Relaxed structures: CsTmS2

In CsTmS2, every Tm atom was replaced by Sc, Y or La. Each began in the structure of CsTmS2, and the atoms and the lattice relaxed within its symmetry.

CsTmS2 (P63/mmc), spin-polarized, relaxed in PBEsol:
{"group": "P6_3/mmc", "cell": {"a": 4.02, "c": 15.696}, "sites": [["Cs", "2c", "1/3", "2/3", 0.25], ["S", "4f", "1/3", "2/3", 0.5902], ["Tm", "2a", 0, 0, 0]]}

CsTmS2 (P63/mmc), spin-polarized, relaxed in r2SCAN:
{"group": "P6_3/mmc", "cell": {"a": 4.061, "c": 15.945}, "sites": [["Cs", "2c", "1/3", "2/3", 0.25], ["S", "4f", "1/3", "2/3", 0.5892], ["Tm", "2a", 0, 0, 0]]}

CsTmS2 (P63/mmc), spin-polarized, relaxed in HSE06:
{"group": "P6_3/mmc", "cell": {"a": 4.055, "c": 15.966}, "sites": [["Cs", "2c", "1/3", "2/3", 0.25], ["S", "4f", "1/3", "2/3", 0.5898], ["Tm", "2a", 0, 0, 0]]}

CsYS2 (P63/mmc), relaxed in HSE06:
{"group": "P6_3/mmc", "cell": {"a": 4.087, "c": 16.033}, "sites": [["Cs", "2c", "1/3", "2/3", 0.25], ["S", "4f", "1/3", "2/3", 0.5909], ["Y", "2a", 0, 0, 0]]}

CsLaS2 (P63/mmc), relaxed in r2SCAN:
{"group": "P6_3/mmc", "cell": {"a": 4.333, "c": 16.148}, "sites": [["Cs", "2c", "1/3", "2/3", 0.25], ["La", "2a", 0, 0, 0], ["S", "4f", "1/3", "2/3", 0.594]]}

CsLaS2 (P63/mmc), relaxed in HSE06:
{"group": "P6_3/mmc", "cell": {"a": 4.328, "c": 16.104}, "sites": [["Cs", "2c", "1/3", "2/3", 0.25], ["La", "2a", 0, 0, 0], ["S", "4f", "1/3", "2/3", 0.5938]]}

CsScS2 (P63/mmc), held on the lattice of CsTmS2, relaxed in PBEsol:
{"group": "P6_3/mmc", "cell": {"a": 4.02, "c": 15.696}, "sites": [["Cs", "2c", "1/3", "2/3", 0.25], ["S", "4f", "1/3", "2/3", 0.5845], ["Sc", "2a", 0, 0, 0]]}

CsScS2 (P63/mmc), held on the lattice of CsTmS2, relaxed in r2SCAN:
{"group": "P6_3/mmc", "cell": {"a": 4.061, "c": 15.945}, "sites": [["Cs", "2c", "1/3", "2/3", 0.25], ["S", "4f", "1/3", "2/3", 0.5839], ["Sc", "2a", 0, 0, 0]]}

CsScS2 (P63/mmc), held on the lattice of CsTmS2, relaxed in HSE06:
{"group": "P6_3/mmc", "cell": {"a": 4.055, "c": 15.966}, "sites": [["Cs", "2c", "1/3", "2/3", 0.25], ["S", "4f", "1/3", "2/3", 0.5836], ["Sc", "2a", 0, 0, 0]]}
